Relaxed structures: MoSe2

In a sheet of strained MoSe2, one Mo atom in 12 was replaced by Fe or Ta. All runs used one cell of 36 atoms, in which the atoms relaxed at a fixed lattice.

A sheet of MoSe2, under +0.5% of biaxial strain in its plane, relaxed in PBEsol (Quantum ESPRESSO):
36
Lattice="9.849 5.6863 0 -9.849 5.6863 0 0 0 16.3514" pbc="T T F"
Se -3.283 1.895 6.518
Se 0 1.895 6.518
Se 3.283 1.895 6.518
Se -8.207 4.739 6.518
Se -4.924 4.739 6.518
Se -1.641 4.739 6.518
Se 1.641 4.739 6.518
Se 4.924 4.739 6.518
Se 8.207 4.739 6.518
Se -3.283 7.582 6.518
Se 0 7.582 6.518
Se 3.283 7.582 6.518
Mo -1.641 0.948 8.176
Mo 1.641 0.948 8.176
Mo -6.566 3.791 8.176
Mo -3.283 3.791 8.176
Mo 0 3.791 8.176
Mo 3.283 3.791 8.176
Mo 6.566 3.791 8.176
Mo -4.924 6.634 8.176
Mo -1.641 6.634 8.176
Mo 1.641 6.634 8.176
Mo 4.924 6.634 8.176
Mo 0 9.477 8.176
Se -3.283 1.895 9.833
Se 0 1.895 9.833
Se 3.283 1.895 9.833
Se -8.207 4.739 9.833
Se -4.924 4.739 9.833
Se -1.641 4.739 9.833
Se 1.641 4.739 9.833
Se 4.924 4.739 9.833
Se 8.207 4.739 9.833
Se -3.283 7.582 9.833
Se 0 7.582 9.833
Se 3.283 7.582 9.833

Fe substituting for Mo in a sheet of MoSe2, under +0.5% of biaxial strain in its plane, 1 in 12, spin-polarized, relaxed in PBEsol (Quantum ESPRESSO):
36
Lattice="9.849 5.6863 0 -9.849 5.6863 0 0 0 16.3514" pbc="T T F"
Se -3.281 1.897 6.508
Se -4.915 4.733 6.514
Se -1.642 4.736 6.508
Se 1.641 4.749 6.514
Se 4.925 4.736 6.508
Se 8.198 4.733 6.514
Se -3.285 7.583 6.508
Se 0.002 7.583 6.508
Se 3.281 7.583 6.508
Se 0.073 1.853 6.603
Se 3.21 1.853 6.603
Se -8.207 4.823 6.603
Fe 1.641 0.948 8.176
Mo -3.272 3.785 8.176
Mo -0.003 3.828 8.176
Mo 3.286 3.828 8.176
Mo 6.555 3.785 8.176
Mo -4.891 6.618 8.176
Mo -1.641 6.634 8.176
Mo 1.641 6.646 8.176
Mo 4.924 6.634 8.176
Mo 8.174 6.618 8.176
Mo -0.031 9.456 8.176
Mo 3.314 9.456 8.176
Se 0.073 1.853 9.748
Se 3.21 1.853 9.748
Se -8.207 4.823 9.748
Se -3.281 1.897 9.843
Se -4.915 4.733 9.837
Se -1.642 4.736 9.843
Se 1.641 4.749 9.837
Se 4.925 4.736 9.843
Se 8.198 4.733 9.837
Se -3.285 7.583 9.843
Se 0.002 7.583 9.843
Se 3.281 7.583 9.843

Ta substituting for Mo in a sheet of MoSe2, under +0.5% of biaxial strain in its plane, 1 in 12, relaxed in PBEsol (Quantum ESPRESSO):
36
Lattice="9.849 5.6863 0 -9.849 5.6863 0 0 0 16.3514" pbc="T T F"
Se -0.032 1.914 6.497
Se 3.315 1.914 6.497
Se -4.927 4.74 6.519
Se -1.649 4.744 6.513
Se 1.641 4.735 6.519
Se 4.932 4.744 6.513
Se 8.21 4.74 6.519
Se -3.274 7.585 6.513
Se -0.001 7.572 6.513
Se 3.284 7.572 6.513
Se 6.557 7.585 6.513
Se 1.641 10.388 6.497
Ta 1.641 0.948 8.176
Mo -3.286 3.793 8.176
Mo -0.013 3.808 8.176
Mo 3.296 3.808 8.176
Mo 6.569 3.793 8.176
Mo -4.903 6.637 8.176
Mo -1.641 6.634 8.176
Mo 1.641 6.63 8.176
Mo 4.924 6.634 8.176
Mo 8.186 6.637 8.176
Mo -0.008 9.457 8.176
Mo 3.291 9.457 8.176
Se -4.927 4.74 9.832
Se -1.649 4.744 9.838
Se 1.641 4.735 9.832
Se 4.932 4.744 9.838
Se 8.21 4.74 9.832
Se -3.274 7.585 9.838
Se -0.001 7.572 9.838
Se 3.284 7.572 9.838
Se 6.557 7.585 9.838
Se -0.032 1.914 9.854
Se 3.315 1.914 9.854
Se 1.641 10.388 9.854
